Computed properties of Mg4CoNiO6 (C2/m)

Mg4CoNiO6 was derived from Mg2NiO3 (P-3m1) by replacing 50% of the Ni by Co in an ordered pattern.

How was it computed?
The geometry is from HSE06 (our DFT code, 420 eV cutoff) under symmetry constraints. Values from r2SCAN (our DFT code) and the machine-learned potential MACE-MPA-0 follow a separate relaxation.

Computing times, on virtual CPUs of a shared AMD EPYC server
Method | k-points | One run
HSE06 (our DFT code) | 5×5×5 | 90 s on 4 CPUs
r2SCAN (our DFT code) | 11×11×11 | 2.2 min on 4 CPUs
r2SCAN+rVV10 (our DFT code) | 11×11×11 | 2.7 min on 8 CPUs
HSE03 (our DFT code) | 5×5×5 | 95 s on 4 CPUs
MACE-MPA-0 | n/a | under 1 s on 1 CPU
PBEsol+DMFT (w2dynamics) | 12×8×12 | not given
One run is the wall time to compute the 12-atom cell from scratch, at fixed geometry with those k-points, plus any analysis of its bands, orbitals and charges, which differs between methods. Semilocal runs correct the energies, forces and stresses of HSE06 (our DFT code) and HSE03 (our DFT code) for a coarse k-mesh, and a single run's time leaves them out. DMFT's k-points and times are for primitive cells, which can have fewer atoms, and one run covers its bands and all the iterations of its loop.

The HSE06 k-mesh is coarse, which can put its gap about 0.05 eV off. Bulk Mg4CoNiO6 was computed with parallel spins. At its relaxed geometry under PBEsol, the lower of two antiparallel starts ends within 15 meV per magnetic atom, so the true order is left open.

Where are the atoms?
data_Mg4CoNiO6
_symmetry_space_group_name_H-M 'C2/m'
_symmetry_Int_Tables_number 12
_cell_length_a 15.405
_cell_length_b 2.978
_cell_length_c 5.162
_cell_angle_alpha 90
_cell_angle_beta 109.54
_cell_angle_gamma 90
loop_
_atom_site_label
_atom_site_fract_x
_atom_site_fract_y
_atom_site_fract_z
O1 0.2497 0 0.2504
O2 0.4148 0 0.0835
O3 0.0844 0 0.4203
Mg1 0.1665 0 0.8325
Mg2 0.3336 0 0.6661
Co1 0 0 0
Ni1 0 0.5 0.5

What does the calculation predict?
Property | HSE06 | r2SCAN | MACE-MPA-0
Band gap (eV) | 4.34 | 1.38 | n/a
Formation energy (eV/atom) | −2.369 | −2.350 | n/a
Spin moment per atom (μB) | 0.42 | 0.42 | n/a
Volume per atom (Å³) | 9.30 | 9.29 | 9.78
Bulk modulus (GPa) | n/a | n/a | 170
Shear modulus (GPa) | n/a | n/a | 101

Local-orbital LDA in the program SIESTA disagrees on the band gap, giving 0.00 eV. PBEsol in our DFT code disagrees on the band gap, giving 0.00 eV. Dynamical mean-field theory (PBEsol+DMFT in w2dynamics; U = 8.1 eV and J = 0.88 eV on Co d; U = 8.9 eV and J = 0.93 eV on Ni d; a static U of 8 eV on O p) describes the paramagnet at 600 K. Such results depend on U and J, and a gap is typically 0.6 eV off. The paramagnet is an insulator, whose states are 78% Co and Ni d just below the gap and 92% just above. It has a gap of about 4.7 eV and unscreened d moments of up to 2.9 μB.

What is known of its stability?
At 0 K, HSE06 finds no imaginary vibration at the zone centre.